Relaxed structures: TiTe2

Sheets with different numbers of (0001) layers were taken from layered TiTe2, stacked as in the bulk. Each sheet stands free in vacuum, and its atoms and in-plane lattice relaxed.

A sheet of TiTe2 (P-3m1), 1 layer, relaxed in PBE+D3(BJ) (VASP):
3
Lattice="3.675 0 0 -1.8375 3.1827 0 0 0 16.463" pbc="T T F"
Te 1.838 1.061 6.466
Ti 0 0 8.231
Te 0 2.122 9.996

A sheet of TiTe2 (P-3m1), 2 layers, relaxed in PBE+D3(BJ) (VASP):
6
Lattice="3.6811 0 0 -1.8406 3.188 0 0 0 22.8367" pbc="T T F"
Te 1.841 1.063 6.428
Ti 0 0 8.197
Te 0 2.125 9.934
Te 1.841 1.063 12.903
Ti 0 0 14.639
Te 0 2.125 16.409

A sheet of TiTe2 (P-3m1), 2 layers, relaxed in LDA (CP2K):
6
Lattice="3.6793 0 0 -1.8397 3.1864 0 0 0 22.8367" pbc="T T F"
Te 1.84 1.062 6.452
Ti 0 0 8.179
Te 0 2.124 9.882
Te 1.84 1.062 12.954
Ti 0 0 14.657
Te 0 2.124 16.385

A sheet of TiTe2 (P-3m1), 4 layers, relaxed in PBE+D3(BJ) (VASP):
12
Lattice="3.6856 0 0 -1.8428 3.1919 0 0 0 35.5841" pbc="T T F"
Te 1.843 1.064 6.404
Ti 0 0 8.172
Te 0 2.128 9.906
Te 1.843 1.064 12.852
Ti 0 0 14.59
Te 0 2.128 16.328
Te 1.843 1.064 19.256
Ti 0 0 20.994
Te 0 2.128 22.732
Te 1.843 1.064 25.678
Ti 0 0 27.412
Te 0 2.128 29.18

A sheet of TiTe2 (P-3m1), 4 layers, relaxed in LDA (CP2K):
12
Lattice="3.6916 0 0 -1.8458 3.197 0 0 0 35.5841" pbc="T T F"
Te 1.846 1.066 6.41
Ti 0 0 8.129
Te 0 2.131 9.828
Te 1.846 1.066 12.872
Ti 0 0 14.574
Te 0 2.131 16.277
Te 1.846 1.066 19.307
Ti 0 0 21.01
Te 0 2.131 22.712
Te 1.846 1.066 25.756
Ti 0 0 27.455
Te 0 2.131 29.174
